Ti4CdSiC2 (P-6m2)

Ti4CdSiC2 was modelled from Ti4InSiC2 (P-6m2) by replacing In by Cd.

Method
Our DFT code relaxed the cell in r2SCAN, with our DFT code's soft PAW datasets, plane waves to 500 eV, Gaussian smearing of 0.1 eV. A copy was also relaxed with the hybrid HSE06 (our DFT code) and PBEsol (our DFT code).

Computing times, on virtual CPUs of a shared AMD EPYC server
Method | k-points | One run
r2SCAN (our DFT code) | 14×14×3 | 46 s on 1 CPU
PBEsol (our DFT code) | 14×14×3 | 24 s on 1 CPU
MS1 (VASP) | 14×14×3 | not given
r2SCAN+SOC (our DFT code) | 14×14×3 | 95 s on 1 CPU
HSE06 (our DFT code) | 11×11×3 | 40 s on 6 CPUs
One run is the wall time to compute the 8-atom cell from scratch, at fixed geometry with those k-points, plus any analysis of its bands, orbitals and charges, which differs between methods.

The formation energy's elemental references include diamond-cubic C. HSE06 tends to make a metal's bands too wide and its moments too large, so a GGA is often nearer to measurement. The density of states is a broadened average over interpolated bands, and can be 20% or more from the value at the Fermi level itself.

Structure
The crystal is hexagonal (P-6m2). Its primitive cell in extended XYZ format, in Å:
8
Lattice="3.0702 0 0 -1.5351 2.6589 0 0 0 13.6021" pbc="T T T"
C 1.535 0.886 3.591
C 1.535 0.886 10.011
Si 0 1.773 6.801
Ti 0 0 4.773
Ti 0 0 8.829
Ti 0 1.773 2.477
Ti 0 1.773 11.125
Cd 0 0 0

Properties
Formation energy (eV/atom): r2SCAN gives −0.783, HSE06 gives −0.795, PBEsol gives −0.756
Volume per atom (Å³): r2SCAN gives 13.88, HSE06 gives 13.73, PBEsol gives 13.56
Bulk modulus (GPa): r2SCAN gives 145, HSE06 gives 150, PBEsol gives 148
Density of states at E_F (states/eV per atom): r2SCAN gives 0.40, HSE06 gives 0.30, PBEsol gives 0.45
Shear modulus (GPa): r2SCAN gives 97, HSE06 gives 106, PBEsol gives 93
Debye temperature from elasticity (K): r2SCAN gives 584, HSE06 gives 611, PBEsol gives 573

It has no band gap in r2SCAN, and the states at the Fermi level are mainly Ti d. It has none in HSE06 either.

Stability
At 0 K, PBEsol finds no imaginary vibration at the zone centre.